Relaxed structures: ZrMo2

In ZrMo2, every Mo atom was replaced by V or Ni. Each began in the structure of ZrMo2, and the atoms and the lattice relaxed within its symmetry.

ZrV2 (Fd-3m), relaxed in PBEsol (SIESTA):
{"group": "Fd-3m", "origin": 2, "cell": {"a": 7.276}, "sites": [["V", "16d", 0, 0, 0.5], ["Zr", "8a", 0.125, 0.125, 0.125]]}

ZrNi2 (Fd-3m), relaxed in PBE (GPAW):
{"group": "Fd-3m", "origin": 2, "cell": {"a": 6.963}, "sites": [["Ni", "16d", 0, 0, 0.5], ["Zr", "8a", 0.125, 0.125, 0.125]]}

ZrNi2 (Fd-3m), relaxed in PBEsol (SIESTA):
{"group": "Fd-3m", "origin": 2, "cell": {"a": 6.845}, "sites": [["Ni", "16d", 0, 0, 0.5], ["Zr", "8a", 0.125, 0.125, 0.125]]}

ZrV2 (Fd-3m), held on the lattice of ZrMo2, relaxed in PBE (GPAW):
{"group": "Fd-3m", "origin": 2, "cell": {"a": 7.606}, "sites": [["V", "16d", 0, 0, 0.5], ["Zr", "8a", 0.125, 0.125, 0.125]]}
